Relaxed structures: V3W3Mo2

Films of V3W3Mo2 with (100) faces were cut to different thicknesses. Each has the bulk's composition, and bare surfaces. Indices refer to the conventional cell of the ordered crystal (Immm). The in-plane lattice was held at the bulk's, and all atoms relaxed.

V3W3Mo2 (Immm), relaxed in r2SCAN+rVV10+SOC:
{"group": "Immm", "cell": {"a": 3.085, "b": 4.368, "c": 17.354}, "sites": [["Mo", "4i", 0, 0, 0.2502], ["V", "2a", 0, 0, 0], ["V", "4j", 0, 0.5, 0.1234], ["W", "2c", 0, 0, 0.5], ["W", "4j", 0, 0.5, 0.3766]]}

The (100) surface of V3W3Mo2 (Immm), 4.6 Å film, relaxed in r2SCAN:
24
Lattice="17.4058 0 0 0 4.3781 0 0 0 16.0729" pbc="T T F"
W 0 2.189 6.379
W 1.827 0 6.451
W 15.579 0 6.451
Mo 3.675 2.189 6.532
Mo 13.731 2.189 6.532
V 6.389 0 6.78
V 11.016 0 6.78
V 8.703 2.189 6.802
V 0 0 8.036
Mo 4.06 0 8.036
W 8.703 0 8.036
Mo 13.346 0 8.036
V 1.922 2.189 8.036
W 6.311 2.189 8.036
W 11.095 2.189 8.036
V 15.484 2.189 8.036
V 6.389 0 9.293
V 11.016 0 9.293
V 8.703 2.189 9.271
Mo 3.675 2.189 9.541
Mo 13.731 2.189 9.541
W 1.827 0 9.622
W 15.579 0 9.622
W 0 2.189 9.694

The (100) surface of V3W3Mo2 (Immm), 4.6 Å film, relaxed in PBEsol:
24
Lattice="17.308 0 0 0 4.3521 0 0 0 16.0729" pbc="T T F"
W 1.904 0 6.502
W 15.404 0 6.502
W 0 2.176 6.458
Mo 3.74 2.176 6.553
Mo 13.568 2.176 6.553
V 6.382 0 6.767
V 10.926 0 6.767
V 8.654 2.176 6.789
V 0 0 8.036
Mo 4.094 0 8.036
W 8.654 0 8.036
Mo 13.214 0 8.036
V 1.956 2.176 8.036
W 6.303 2.176 8.036
W 11.005 2.176 8.036
V 15.352 2.176 8.036
V 6.382 0 9.306
V 10.926 0 9.306
V 8.654 2.176 9.284
Mo 3.74 2.176 9.52
Mo 13.568 2.176 9.52
W 1.904 0 9.571
W 15.404 0 9.571
W 0 2.176 9.615

The (100) surface of V3W3Mo2 (Immm), 4.6 Å film, relaxed in r2SCAN+rVV10+SOC:
24
Lattice="17.3539 0 0 0 4.3679 0 0 0 16.0729" pbc="T T F"
W 1.821 0 6.445
W 15.533 0 6.445
W 0 2.184 6.367
Mo 3.669 2.184 6.53
Mo 13.685 2.184 6.53
V 6.373 0 6.776
V 10.981 0 6.776
V 8.677 2.184 6.798
V 0 0 8.036
Mo 4.051 0 8.036
W 8.677 0 8.036
Mo 13.302 0 8.036
V 1.916 2.184 8.036
W 6.293 2.184 8.036
W 11.061 2.184 8.036
V 15.438 2.184 8.036
V 6.373 0 9.297
V 10.981 0 9.297
V 8.677 2.184 9.274
Mo 3.669 2.184 9.543
Mo 13.685 2.184 9.543
W 1.821 0 9.628
W 15.533 0 9.628
W 0 2.184 9.706

The (100) surface of V3W3Mo2 (Immm), 6.1 Å film, relaxed in r2SCAN:
32
Lattice="17.4058 0 0 0 4.3781 0 0 0 17.6094" pbc="T T F"
V 8.703 2.189 6.263
V 6.281 0 6.412
V 11.125 0 6.412
W 0 2.189 6.661
Mo 3.596 2.189 6.666
Mo 13.81 2.189 6.666
W 1.559 0 6.766
W 15.846 0 6.766
W 8.703 0 7.505
W 6.441 2.189 7.664
W 10.964 2.189 7.664
Mo 4.222 0 7.946
Mo 13.184 0 7.946
V 2.031 2.189 8.401
V 15.375 2.189 8.401
V 0 0 8.583
V 8.703 2.189 9.027
V 6.672 0 9.208
V 10.733 0 9.208
Mo 4.481 2.189 9.663
Mo 12.924 2.189 9.663
W 2.261 0 9.945
W 15.144 0 9.945
W 0 2.189 10.105
W 7.143 2.189 10.844
W 10.262 2.189 10.844
Mo 5.107 0 10.944
W 8.703 0 10.948
Mo 12.299 0 10.944
V 2.422 2.189 11.197
V 14.984 2.189 11.197
V 0 0 11.347

The (100) surface of V3W3Mo2 (Immm), 6.1 Å film, relaxed in PBEsol:
32
Lattice="17.308 0 0 0 4.3521 0 0 0 17.6094" pbc="T T F"
V 8.654 2.176 6.273
V 6.243 0 6.417
V 11.065 0 6.417
W 0 2.176 6.681
Mo 3.567 2.176 6.687
Mo 13.741 2.176 6.687
W 1.561 0 6.779
W 15.747 0 6.779
W 8.654 0 7.505
W 6.391 2.176 7.665
W 10.918 2.176 7.665
Mo 4.192 0 7.956
Mo 13.116 0 7.956
V 2.015 2.176 8.423
V 15.293 2.176 8.423
V 0 0 8.606
V 8.654 2.176 9.003
V 6.639 0 9.187
V 10.669 0 9.187
Mo 4.462 2.176 9.654
Mo 12.846 2.176 9.654
W 2.263 0 9.945
W 15.045 0 9.945
W 0 2.176 10.105
W 7.093 2.176 10.831
W 10.215 2.176 10.831
Mo 5.087 0 10.923
W 8.654 0 10.928
Mo 12.221 0 10.923
V 2.411 2.176 11.193
V 14.897 2.176 11.193
V 0 0 11.336

The (100) surface of V3W3Mo2 (Immm), 6.1 Å film, relaxed in r2SCAN+rVV10+SOC:
32
Lattice="17.3539 0 0 0 4.3679 0 0 0 17.6094" pbc="T T F"
V 8.677 2.184 6.252
V 6.255 0 6.399
V 11.099 0 6.399
W 0 2.184 6.68
Mo 3.558 2.184 6.662
Mo 13.795 2.184 6.662
W 1.57 0 6.776
W 15.784 0 6.776
W 8.677 0 7.496
W 6.419 2.184 7.657
W 10.935 2.184 7.657
Mo 4.207 0 7.952
Mo 13.147 0 7.952
V 2.025 2.184 8.419
V 15.329 2.184 8.419
V 0 0 8.598
V 8.677 2.184 9.012
V 6.652 0 9.19
V 10.702 0 9.19
Mo 4.47 2.184 9.657
Mo 12.884 2.184 9.657
W 2.258 0 9.952
W 15.096 0 9.952
W 0 2.184 10.113
W 7.107 2.184 10.834
W 10.247 2.184 10.834
Mo 5.118 0 10.947
W 8.677 0 10.929
Mo 12.235 0 10.947
V 2.422 2.184 11.21
V 14.932 2.184 11.21
V 0 0 11.357

The (100) surface of V3W3Mo2 (Immm), 7.7 Å film, relaxed in r2SCAN:
40
Lattice="17.4058 0 0 0 4.3781 0 0 0 19.1459" pbc="T T F"
W 0 2.189 6.424
W 1.653 0 6.489
W 15.753 0 6.489
Mo 4.107 2.189 6.599
Mo 13.299 2.189 6.599
V 6.543 0 6.702
V 10.863 0 6.702
V 8.703 2.189 6.729
Mo 4.275 0 7.93
Mo 13.131 0 7.93
W 8.703 0 8.03
V 2.117 2.189 8.01
W 6.484 2.189 8.008
W 10.922 2.189 8.008
V 15.288 2.189 8.01
V 0 0 8.169
W 2.189 0 9.573
V 6.511 0 9.573
V 10.895 0 9.573
W 15.216 0 9.573
W 0 2.189 9.573
Mo 4.293 2.189 9.573
V 8.703 2.189 9.573
Mo 13.113 2.189 9.573
V 0 0 10.976
W 8.703 0 11.116
V 2.117 2.189 11.136
W 6.484 2.189 11.138
W 10.922 2.189 11.138
V 15.288 2.189 11.136
Mo 4.275 0 11.216
Mo 13.131 0 11.216
V 6.543 0 12.444
V 10.863 0 12.444
V 8.703 2.189 12.417
Mo 4.107 2.189 12.547
Mo 13.299 2.189 12.547
W 1.653 0 12.657
W 15.753 0 12.657
W 0 2.189 12.722

The (100) surface of V3W3Mo2 (Immm), 7.7 Å film, relaxed in PBEsol:
40
Lattice="17.308 0 0 0 4.3521 0 0 0 19.1459" pbc="T T F"
W 1.67 0 6.517
W 15.638 0 6.517
W 0 2.176 6.451
Mo 4.091 2.176 6.613
Mo 13.217 2.176 6.613
V 6.491 0 6.71
V 10.817 0 6.71
V 8.654 2.176 6.739
Mo 4.257 0 7.938
Mo 13.051 0 7.938
W 8.654 0 8.038
V 2.112 2.176 8.019
W 6.448 2.176 8.016
W 10.86 2.176 8.016
V 15.196 2.176 8.019
V 0 0 8.174
W 2.177 0 9.573
V 6.476 0 9.573
V 10.832 0 9.573
W 15.131 0 9.573
W 0 2.176 9.573
Mo 4.27 2.176 9.573
V 8.654 2.176 9.573
Mo 13.038 2.176 9.573
V 0 0 10.972
W 8.654 0 11.108
V 2.112 2.176 11.127
W 6.448 2.176 11.13
W 10.86 2.176 11.13
V 15.196 2.176 11.127
Mo 4.257 0 11.207
Mo 13.051 0 11.207
V 6.491 0 12.436
V 10.817 0 12.436
V 8.654 2.176 12.407
Mo 4.091 2.176 12.533
Mo 13.217 2.176 12.533
W 1.67 0 12.629
W 15.638 0 12.629
W 0 2.176 12.695

The (100) surface of V3W3Mo2 (Immm), 7.7 Å film, relaxed in r2SCAN+rVV10+SOC:
40
Lattice="17.3539 0 0 0 4.3679 0 0 0 19.1459" pbc="T T F"
W 0 2.184 6.432
W 1.665 0 6.494
W 15.689 0 6.494
Mo 4.08 2.184 6.592
Mo 13.274 2.184 6.592
V 6.52 0 6.701
V 10.834 0 6.701
V 8.677 2.184 6.727
Mo 4.265 0 7.931
Mo 13.089 0 7.931
W 8.677 0 8.036
V 2.114 2.184 8.017
W 6.465 2.184 8.011
W 10.889 2.184 8.011
V 15.24 2.184 8.017
V 0 0 8.167
W 2.181 0 9.573
V 6.492 0 9.573
V 10.862 0 9.573
W 15.173 0 9.573
W 0 2.184 9.573
Mo 4.279 2.184 9.573
V 8.677 2.184 9.573
Mo 13.075 2.184 9.573
V 0 0 10.978
W 8.677 0 11.11
V 2.114 2.184 11.129
W 6.465 2.184 11.135
W 10.889 2.184 11.135
V 15.24 2.184 11.129
Mo 4.265 0 11.215
Mo 13.089 0 11.215
V 6.52 0 12.445
V 10.834 0 12.445
V 8.677 2.184 12.419
Mo 4.08 2.184 12.554
Mo 13.274 2.184 12.554
W 1.665 0 12.652
W 15.689 0 12.652
W 0 2.184 12.714
